Trigonal CaIn2Si2 from first principles

CaIn2Si2 was derived from CaIn2Ge2 (P-3m1) by replacing Ge by Si.

The geometry is from r2SCAN (our DFT code, 500 eV cutoff) under symmetry constraints. Values from PBEsol (our DFT code) follow a separate relaxation.

Computing times, on virtual CPUs of a shared AMD EPYC server
Method | k-points | One run
r2SCAN (our DFT code) | 9×9×5 | 33 s on 1 CPU
PBEsol (our DFT code) | 9×9×5 | 16 s on 1 CPU
OFR2 (VASP) | 9×9×5 | not given
SCAN (VASP) | 9×9×5 | not given
HSE06 (our DFT code) | 7×7×4 | 30 s on 2 CPUs
One run is the wall time to compute the 5-atom cell from scratch, at fixed geometry with those k-points, plus any analysis of its bands, orbitals and charges, which differs between methods.

The plasma energy is the unscreened one, from the bands' slopes on the Fermi surface, which was sampled on a fine grid of its own, and not on the k-mesh. It is not the plasmon's energy, which is shifted by transitions between bands. Among metals that have been measured, Drude fits to optical data mostly come within 10% of such values for simple and noble metals. They are up to about 40% lower for transition metals and their compounds, and lower still for strongly correlated ones. The mean over directions is a root mean square. The resistivity is only the part that phonons cause in a perfect, ordered crystal, by the Boltzmann equation with harmonic phonons and no thermal expansion. In tests, half of 74 compounds measured 1.1 to 2 times r2SCAN's value, or 1.2 to 2.1 times PBEsol's, in part from their defects. A quarter measured more, carbides often several times as much, and a few about a third less than was computed. The mean over directions is the inverse of the mean conductivity, and is near a polycrystal's value.

The crystal is trigonal (P-3m1). Its primitive cell in extended XYZ format, in Å:
5
Lattice="4.3951 0 0 -2.1975 3.8063 0 0 0 7.2963" pbc="T T T"
Ca 0 0 0
Si 0 2.538 5.497
Si 2.198 1.269 1.8
In 0 2.538 2.596
In 2.198 1.269 4.7

Method | Formation energy (eV/atom) | Volume per atom (Å³) | Resistivity from phonons at 300 K (mean over directions), in μΩ cm | Drude plasma energy (mean over directions), in eV
r2SCAN | −0.210 | 24.41 | n/a | 1.87
PBEsol | −0.156 | 23.67 | 35.3 | 2.69

It has no band gap in r2SCAN. It has none in HSE06 either.

At 0 K, r2SCAN finds no imaginary vibration in a supercell of 160 atoms.